Crystal record: Er3Hf6Mo4Ni (P63/mmc)

The starting structure is that of Hf9Mo4Ni (P63/mmc), with the Hf on one of its sites replaced by Er.

VASP relaxed the atoms and the lattice in PBE, with PBE PAW potentials (Ni_pv, Mo_pv, Er_3, Hf_pv), a 520 eV cutoff, Gaussian smearing of 0.1 eV and 4×4×3 k-points along the computed cell's own vectors. The spins are collinear and spin–orbit coupling is left out, so no moment has an orbital part. An atom's moment is the part within a sphere round it, so the atoms' moments needn't add up to the cell's.

Computing times, on virtual CPUs of a shared Intel Xeon server
Method | k-points | Work | Runs | Total CPU time
PBE (VASP) | 4×4×3 | 1 cell of 28 atoms, relaxed | 4 | 8.7 h
A total includes any relaxation, mostly from another method's geometry, and further runs for band edges, spin states, other properties or references, whose cells and meshes can differ.

The 4f electrons of Er are frozen in the core, as in Er³⁺, so no computed moment includes theirs. By Hund's rules the free ion has 9 μB, from spin and orbit together, and a crystal's field can lower that. The PBE formation energy is against the pure elements, each relaxed by the same method, and has no fitted corrections. In a test on known compounds, such values lay typically 0.05 eV per atom from measured enthalpies, and over 0.18 in one case of ten. It doesn't show whether the crystal is stable against other compounds.

The crystal is hexagonal, P63/mmc (No. 194), with a = 9.010 Å, c = 8.308 Å. These and the sites are of the conventional cell, and the computed one has 28 atoms.

Element | Site | Position | Spin moment in PBE, without the 4f electrons of Er (μB)
Ni | 2c | 1/3, 2/3, 1/4 | 0.00
Mo | 6h | 0.2172, 0.1086, 1/4 | 0.00
Mo | 2a | 0, 0, 0 | 0.00
Er | 6h | 0.5403, 0.0807, 1/4 | 0.00
Hf | 12k | 0.1949, 0.3898, 0.0615 | 0.00

Property | Method and value
Net spin moment of the 28-atom cell, without the 4f electrons of Er | PBE gives 0.00 μB
Formation energy | PBE gives −0.082 eV/atom
Volume | PBE gives 20.86 Å³ per atom

In PBE the state given has no atom with a moment of 0.1 μB or more, and no gap or one of under 0.1 eV. Its spins started with sizes of 1.5 μB on Ni. The crystal was first relaxed from a start with parallel spins, and one other pattern of signs was then tried at that geometry. That ended with much the same moments as the first. An order that wasn't tried may lie lower. The relaxation kept the symmetry of the atoms and their starting spins. Any distortions of under 0.02 Å were then averaged out.